Relaxed structures: ZnZrF6

A uniaxial stress strained ZnZrF6 along [0001]. Positive strain is tensile. The atoms and the rest of the lattice relaxed, so that the only stress is the imposed one.

ZnZrF6 (R-3), relaxed in PBEsol:
{"group": "R-3", "cell": {"a": 5.678, "c": 13.945}, "sites": [["F", "18f", 0.001, 0.4787, 0.2497], ["Zn", "3a", 0, 0, 0], ["Zr", "3b", 0, 0, 0.5]]}

ZnZrF6 (R-3), relaxed in r2SCAN:
{"group": "R-3", "cell": {"a": 5.673, "c": 13.951}, "sites": [["F", "18f", 0.0002, 0.528, 0.2499], ["Zn", "3a", 0, 0, 0], ["Zr", "3b", 0, 0, 0.5]]}

ZnZrF6 (R-3), -1.6% uniaxial strain along [0001], relaxed in PBEsol:
{"group": "R-3", "cell": {"a": 5.714, "c": 13.722}, "sites": [["F", "18f", 0.0017, 0.4786, 0.2502], ["Zn", "3a", 0, 0, 0], ["Zr", "3b", 0, 0, 0.5]]}

ZnZrF6 (R-3), -1.6% uniaxial strain along [0001], relaxed in r2SCAN:
{"group": "R-3", "cell": {"a": 5.701, "c": 13.809}, "sites": [["F", "18f", 0.0006, 0.5271, 0.2502], ["Zn", "3a", 0, 0, 0], ["Zr", "3b", 0, 0, 0.5]]}

ZnZrF6 (R-3), -0.8% uniaxial strain along [0001], relaxed in PBEsol:
{"group": "R-3", "cell": {"a": 5.696, "c": 13.834}, "sites": [["F", "18f", 0.0013, 0.4787, 0.25], ["Zn", "3a", 0, 0, 0], ["Zr", "3b", 0, 0, 0.5]]}

ZnZrF6 (R-3), -0.8% uniaxial strain along [0001], relaxed in r2SCAN:
{"group": "R-3", "cell": {"a": 5.681, "c": 13.922}, "sites": [["F", "18f", 0.0003, 0.5275, 0.25], ["Zn", "3a", 0, 0, 0], ["Zr", "3b", 0, 0, 0.5]]}

ZnZrF6 (R-3), +0.8% uniaxial strain along [0001], relaxed in PBEsol:
{"group": "R-3", "cell": {"a": 5.66, "c": 14.057}, "sites": [["F", "18f", 0.0007, 0.5216, 0.2495], ["Zn", "3a", 0, 0, 0], ["Zr", "3b", 0, 0, 0.5]]}

ZnZrF6 (R-3), +0.8% uniaxial strain along [0001], relaxed in r2SCAN:
{"group": "R-3", "cell": {"a": 5.643, "c": 14.146}, "sites": [["F", "18f", 0.0003, 0.5268, 0.7504], ["Zn", "3a", 0, 0, 0], ["Zr", "3b", 0, 0, 0.5]]}

ZnZrF6 (R-3), +1.6% uniaxial strain along [0001], relaxed in PBEsol:
{"group": "R-3", "cell": {"a": 5.642, "c": 14.168}, "sites": [["F", "18f", 0.0004, 0.521, 0.2493], ["Zn", "3a", 0, 0, 0], ["Zr", "3b", 0, 0, 0.5]]}

ZnZrF6 (R-3), +1.6% uniaxial strain along [0001], relaxed in r2SCAN:
{"group": "R-3", "cell": {"a": 5.627, "c": 14.258}, "sites": [["F", "18f", 0.0005, 0.4751, 0.7506], ["Zn", "3a", 0, 0, 0], ["Zr", "3b", 0, 0, 0.5]]}

ZnZrF6 (R-3), +1.6% uniaxial strain along [0001], other dimensions held, relaxed in PBEsol:
{"group": "R-3", "cell": {"a": 5.678, "c": 14.168}, "sites": [["F", "18f", 0.0008, 0.5008, 0.2493], ["Zn", "3a", 0, 0, 0], ["Zr", "3b", 0, 0, 0.5]]}
